Relaxed structures: GaAlN2

Biaxial strain was applied to GaAlN2 in the (001) plane. Positive strain is tensile. The atoms and the rest of the lattice relaxed, so that the only stress is the imposed one.

GaAlN2 (P-4m2), -2% biaxial strain in the (001) plane, relaxed in PBE (VASP):
{"group": "P-4m2", "cell": {"a": 3.105, "c": 4.554}, "sites": [["Al", "1c", 0.5, 0.5, 0.5], ["Ga", "1a", 0, 0, 0], ["N", "2g", 0, 0.5, 0.2613]]}

GaAlN2 (P-4m2), -1% biaxial strain in the (001) plane, relaxed in PBE (VASP):
{"group": "P-4m2", "cell": {"a": 3.136, "c": 4.509}, "sites": [["Al", "1c", 0.5, 0.5, 0.5], ["Ga", "1a", 0, 0, 0], ["N", "2g", 0, 0.5, 0.2616]]}

GaAlN2 (P-4m2), +1% biaxial strain in the (001) plane, relaxed in PBE (VASP):
{"group": "P-4m2", "cell": {"a": 3.2, "c": 4.414}, "sites": [["Al", "1c", 0.5, 0.5, 0.5], ["Ga", "1a", 0, 0, 0], ["N", "2g", 0, 0.5, 0.2623]]}

GaAlN2 (P-4m2), +2% biaxial strain in the (001) plane, relaxed in PBE (VASP):
{"group": "P-4m2", "cell": {"a": 3.231, "c": 4.365}, "sites": [["Al", "1c", 0.5, 0.5, 0.5], ["Ga", "1a", 0, 0, 0], ["N", "2g", 0, 0.5, 0.2627]]}

GaAlN2 (P-4m2), +2% biaxial strain in the (001) plane, other dimensions held, relaxed in PBE (VASP):
{"group": "P-4m2", "cell": {"a": 3.231, "c": 4.462}, "sites": [["Al", "1c", 0.5, 0.5, 0.5], ["Ga", "1a", 0, 0, 0], ["N", "2g", 0, 0.5, 0.2624]]}
